Relaxed structures from a DFT study of P on B's site in BAs (F-43m)

They can include metastable forms, forms that only their symmetry keeps from distorting, and reference structures, such as a clean host or a free molecule. Many lattices were held, and may come from another functional.

A supercell with the defect (32 As, 31 B and 1 P atoms, charge +1, net moment 1 μB), relaxed in r2SCAN:
64
Lattice="0 9.573 0 -9.573 0 0 0 0 9.573" pbc="T T T"
B -4.787 0 0.001
P 0 0 0.002
B -2.424 2.424 0.014
B -4.787 4.786 0.001
B 0 4.786 0.001
B -7.149 7.149 0.014
As -3.596 1.198 1.199
As -5.969 3.604 1.202
As -1.198 3.596 1.199
As -8.375 5.977 1.199
As -3.604 5.969 1.202
As -5.977 8.375 1.199
As -8.237 1.337 1.338
As -1.337 8.236 1.338
B -2.424 0.013 2.425
B -4.785 2.395 2.397
B -0.013 2.424 2.425
B -7.178 4.788 2.397
B -2.395 4.785 2.397
B -9.56 7.149 2.425
B -4.788 7.178 2.397
B -7.149 9.56 2.425
As -5.969 1.201 3.605
As -1.198 1.198 3.598
As -8.373 3.604 3.605
As -3.59 3.59 3.592
As -5.983 5.983 3.592
As -1.201 5.969 3.605
As -8.375 8.375 3.598
As -3.604 8.372 3.605
B -4.787 0 4.788
B 0 0 4.788
B -7.178 2.395 4.789
B -2.395 2.395 4.786
B -4.787 4.786 4.788
B 0 4.786 4.788
B -7.178 7.178 4.787
B -2.395 7.178 4.789
As -8.375 1.198 5.978
As -3.604 1.201 5.971
As -5.983 3.59 5.984
As -1.201 3.604 5.971
As -8.373 5.969 5.971
As -3.59 5.983 5.984
As -5.969 8.372 5.971
As -1.198 8.375 5.978
B -7.149 0.013 7.151
B -9.56 2.424 7.151
B -4.788 2.395 7.179
B -7.178 4.785 7.179
B -2.395 4.788 7.179
B -0.013 7.149 7.151
B -4.785 7.178 7.179
B -2.424 9.56 7.151
As -1.337 1.337 8.238
As -8.236 8.236 8.238
As -5.977 1.198 8.376
As -8.375 3.596 8.376
As -3.604 3.604 8.374
As -5.969 5.969 8.374
As -1.198 5.977 8.376
As -3.596 8.375 8.376
B -7.149 2.424 9.562
B -2.424 7.149 9.562

A supercell with the defect (108 As, 107 B and 1 P atoms, charge +1, net moment 1 μB), relaxed in r2SCAN:
216
Lattice="0 14.3596 0 -14.3596 0 0 0 0 14.3596" pbc="T T T"
B -4.794 0.001 -0.001
B -7.181 2.395 0
B -2.441 2.436 0.011
B -4.804 4.805 0.003
B -0.003 4.792 0.003
B -11.965 7.179 0
B -7.178 7.181 -0.001
B -2.396 7.18 0
B -9.555 9.555 0.003
B 0.001 9.565 -0.001
B -11.923 11.919 0.011
B -7.18 11.964 0
B -9.568 14.357 0.003
As -8.374 1.197 1.199
As -3.606 1.202 1.197
As -10.748 3.612 1.206
As -5.989 3.594 1.198
As -1.202 3.601 1.202
As -13.163 5.986 1.199
As -8.371 5.989 1.199
As -3.594 5.987 1.198
As -10.765 8.371 1.198
As -5.985 8.374 1.198
As -1.198 8.372 1.198
As -13.157 10.754 1.197
As -8.372 10.765 1.198
As -3.605 10.755 1.199
As -10.759 13.158 1.202
As -5.987 13.162 1.198
As -1.299 13.061 1.299
As -13.014 1.345 1.377
B -7.18 0 2.396
B -2.416 0.023 2.416
B -9.564 2.396 2.398
B -4.793 2.399 2.398
B -0.011 2.436 2.441
B -11.964 4.796 2.398
B -7.179 4.79 2.396
B -2.398 4.793 2.398
B -9.57 7.18 2.396
B -4.788 7.182 2.395
B 0 7.18 2.396
B -11.96 9.566 2.398
B -7.178 9.572 2.395
B -2.393 9.569 2.393
B -14.337 11.943 2.416
B -9.566 11.961 2.398
B -4.79 11.967 2.393
B -11.923 14.348 2.441
As -10.74 1.201 3.62
As -5.987 1.199 3.593
As -1.197 1.202 3.606
As -13.159 3.62 3.62
As -8.372 3.594 3.595
As -3.593 3.593 3.593
As -10.766 5.987 3.595
As -5.983 5.985 3.592
As -1.198 5.987 3.594
As -13.161 8.372 3.593
As -8.375 8.376 3.592
As -3.592 8.375 3.592
As -10.767 10.767 3.593
As -5.984 10.767 3.592
As -1.199 10.755 3.605
As -13.157 13.162 3.606
As -8.372 13.161 3.594
As -3.605 13.161 3.605
B -4.794 0.006 4.794
B 0.001 0.001 4.794
B -11.963 2.397 4.796
B -7.179 2.396 4.79
B -2.398 2.399 4.793
B -9.572 4.788 4.789
B -4.788 4.789 4.788
B -0.003 4.805 4.804
B -11.964 7.18 4.79
B -7.179 7.18 4.788
B -2.395 7.182 4.788
B -14.353 9.566 4.794
B -9.57 9.571 4.788
B -4.786 9.573 4.786
B -11.96 11.962 4.793
B -7.178 11.965 4.788
B -2.393 11.967 4.79
B -9.555 14.357 4.804
As -13.161 1.199 5.989
As -8.37 1.197 5.991
As -3.593 1.199 5.987
As -10.767 3.593 5.99
As -5.984 3.592 5.984
As -1.198 3.594 5.989
As -13.162 5.989 5.991
As -8.376 5.984 5.985
As -3.592 5.985 5.983
As -10.768 8.375 5.984
As -5.984 8.376 5.984
As -1.198 8.374 5.985
As -13.161 10.766 5.987
As -8.375 10.767 5.983
As -3.592 10.767 5.984
As -10.765 13.162 5.989
As -5.985 13.162 5.985
As -1.198 13.162 5.987
B -11.965 0 7.181
B -7.178 0.001 7.178
B -2.396 0 7.18
B -9.572 2.394 7.182
B -4.79 2.396 7.179
B 0 2.395 7.181
B -11.965 4.788 7.182
B -7.181 4.787 7.181
B -2.396 4.79 7.179
B -9.572 7.179 7.181
B -4.788 7.18 7.179
B 0.001 7.181 7.178
B -11.964 9.569 7.179
B -7.179 9.572 7.179
B -2.395 9.572 7.178
B -9.57 11.964 7.179
B -4.788 11.965 7.178
B 0 11.964 7.18
As -10.769 1.196 8.376
As -5.991 1.197 8.37
As -1.199 1.197 8.374
As -13.163 3.591 8.376
As -8.378 3.591 8.378
As -3.595 3.594 8.372
As -10.769 5.982 8.378
As -5.985 5.984 8.376
As -1.199 5.989 8.371
As -13.162 8.368 8.37
As -8.376 8.375 8.376
As -3.592 8.376 8.375
As -10.766 10.765 8.372
As -5.983 10.767 8.375
As -1.198 10.765 8.372
As -13.163 13.16 8.374
As -8.371 13.16 8.371
As -3.594 13.161 8.372
B -9.561 0.002 9.561
B -11.966 2.394 9.574
B -7.182 2.394 9.572
B -2.398 2.396 9.564
B -14.358 4.798 9.561
B -9.574 4.786 9.574
B -4.789 4.788 9.572
B -11.965 7.177 9.572
B -7.181 7.179 9.572
B -2.396 7.18 9.57
B -9.572 9.571 9.572
B -4.788 9.571 9.57
B -0.003 9.555 9.555
B -11.964 11.962 9.564
B -7.179 11.964 9.57
B -2.398 11.961 9.566
B -4.804 14.357 9.555
B -0.003 14.357 9.568
As -3.62 1.201 10.74
As -1.206 3.612 10.748
As -13.159 10.74 10.74
As -10.748 13.154 10.748
As -13.167 1.192 10.766
As -8.376 1.196 10.769
As -10.771 3.588 10.771
As -5.99 3.593 10.767
As -13.163 5.984 10.769
As -8.378 5.982 10.769
As -3.595 5.987 10.766
As -10.767 8.37 10.767
As -5.984 8.375 10.768
As -1.198 8.371 10.765
As -8.372 10.765 10.766
As -3.593 10.767 10.767
As -5.989 13.162 10.765
As -1.202 13.158 10.759
B -11.936 0.003 11.936
B -14.357 2.424 11.936
B -0.011 11.919 11.923
B -2.441 14.348 11.923
B -7.181 0 11.965
B -9.574 2.394 11.966
B -4.796 2.397 11.963
B -11.966 4.786 11.966
B -7.182 4.788 11.965
B -2.398 4.796 11.964
B -9.572 7.177 11.965
B -4.79 7.18 11.964
B 0 7.179 11.965
B -11.963 9.563 11.963
B -7.179 9.569 11.964
B -2.398 9.566 11.96
B -9.564 11.961 11.964
B -4.793 11.962 11.96
As -1.377 1.345 13.014
As -13.014 12.983 13.014
As -10.766 1.192 13.167
As -5.989 1.199 13.161
As -13.167 3.593 13.167
As -8.376 3.591 13.163
As -3.62 3.62 13.159
As -10.769 5.984 13.163
As -5.991 5.989 13.162
As -1.199 5.986 13.163
As -13.161 8.371 13.161
As -8.37 8.368 13.162
As -3.593 8.372 13.161
As -10.74 10.74 13.159
As -5.987 10.766 13.161
As -1.197 10.754 13.157
As -8.374 13.16 13.163
As -3.606 13.162 13.157
P -14.329 0.031 14.329
B -2.416 11.943 14.337
B -11.936 2.424 14.357
B -9.561 4.798 14.358
B -4.794 9.566 14.353

A supercell with the defect (32 As, 31 B and 1 P atoms, charge +1, net moment 1 μB), relaxed in HSE06 with r2SCAN's correction to the forces for the k-mesh:
64
Lattice="0 9.5368 0 -9.5368 0 0 0 0 9.5368" pbc="T T T"
P 0 0 0
B -2.413 2.415 0.013
B -4.768 4.769 -0.001
B -7.121 7.124 0.013
As -3.583 1.192 1.194
As -5.948 3.589 1.197
As -1.194 3.582 1.194
As -3.591 5.946 1.197
As -8.344 5.953 1.194
As -5.955 8.342 1.194
As -8.206 1.331 1.332
As -1.334 8.203 1.334
B -2.413 0.014 2.413
B -4.766 2.387 2.385
B -0.013 2.415 2.413
B -7.15 4.771 2.385
B -2.385 4.768 2.385
B -9.522 7.123 2.413
B -4.769 7.152 2.385
B -7.121 9.524 2.413
As -5.948 1.195 3.591
As -1.195 1.193 3.584
As -8.342 3.589 3.591
As -3.577 3.576 3.578
As -1.197 5.945 3.591
As -5.961 5.959 3.578
As -8.344 8.342 3.584
As -3.591 8.34 3.591
B -9.536 0.001 4.767
B -4.768 0.001 4.768
B -7.15 2.387 4.769
B -2.385 2.387 4.766
B -4.767 4.77 4.767
B 0.001 4.769 4.768
B -7.15 7.152 4.766
B -2.385 7.152 4.768
As -3.591 1.195 5.948
As -1.197 3.589 5.948
As -8.342 5.946 5.948
As -5.948 8.34 5.948
As -8.344 1.193 5.955
As -5.961 3.576 5.961
As -3.577 5.959 5.961
As -1.195 8.342 5.955
B -7.122 0.015 7.122
B -9.522 2.415 7.122
B -4.769 2.387 7.15
B -7.15 4.768 7.15
B -2.385 4.771 7.15
B -0.013 7.124 7.121
B -4.766 7.152 7.15
B -2.413 9.524 7.121
As -1.332 1.331 8.206
As -8.206 8.204 8.206
As -5.955 1.192 8.344
As -8.344 3.581 8.344
As -3.591 3.589 8.342
As -5.948 5.946 8.342
As -1.194 5.953 8.344
As -3.583 8.342 8.344
B -4.767 0.001 9.536
B -7.122 2.415 9.522
B -9.536 4.77 9.536
B -2.413 7.123 9.522

A supercell with the defect (32 As, 31 B and 1 P atoms, charge +1, net moment 1 μB), relaxed in PBEsol with r2SCAN's correction to the forces for the k-mesh:
64
Lattice="0 9.5552 0 -9.5552 0 0 0 0 9.5552" pbc="T T T"
B -2.414 2.419 0.013
B -7.136 7.142 0.013
P -0.021 9.534 0.021
As -3.589 1.195 1.196
As -5.96 3.595 1.199
As -1.196 3.59 1.196
As -8.36 5.966 1.196
As -3.602 5.953 1.201
As -5.966 8.36 1.196
As -8.22 1.335 1.324
As -1.365 8.19 1.366
B -2.424 0.015 2.424
B -4.774 2.391 2.388
B -0.013 2.419 2.414
B -7.164 4.781 2.388
B -2.39 4.777 2.39
B -9.54 7.131 2.424
B -4.779 7.165 2.39
B -7.136 9.542 2.414
As -5.959 1.199 3.596
As -1.197 1.195 3.589
As -8.356 3.596 3.596
As -3.584 3.582 3.584
As -5.973 5.972 3.584
As -1.201 5.953 3.602
As -8.36 8.359 3.589
As -3.603 8.355 3.602
B -9.553 0.002 4.775
B -4.779 0.002 4.779
B -7.161 2.394 4.774
B -2.388 2.391 4.774
B -9.553 4.776 4.779
B -4.775 4.78 4.775
B -7.164 7.167 4.774
B -2.39 7.165 4.778
As -8.358 1.198 5.962
As -3.596 1.199 5.959
As -5.971 3.584 5.971
As -1.199 3.595 5.96
As -8.357 5.959 5.959
As -3.584 5.972 5.973
As -5.96 8.356 5.96
As -1.196 8.359 5.965
B -7.133 0.022 7.133
B -9.533 2.422 7.133
B -0.013 7.142 7.136
B -2.414 9.542 7.136
B -4.775 2.394 7.161
B -7.161 4.781 7.161
B -2.388 4.781 7.164
B -4.774 7.167 7.164
As -1.324 1.335 8.22
As -8.22 8.231 8.22
As -5.962 1.198 8.358
As -8.358 3.593 8.358
As -3.596 3.596 8.357
As -5.959 5.96 8.357
As -1.196 5.967 8.36
As -3.589 8.359 8.36
B -7.133 2.422 9.534
B -2.424 7.131 9.54
B -4.775 0.002 9.553
B -9.553 4.78 9.553
B -4.779 4.776 9.553
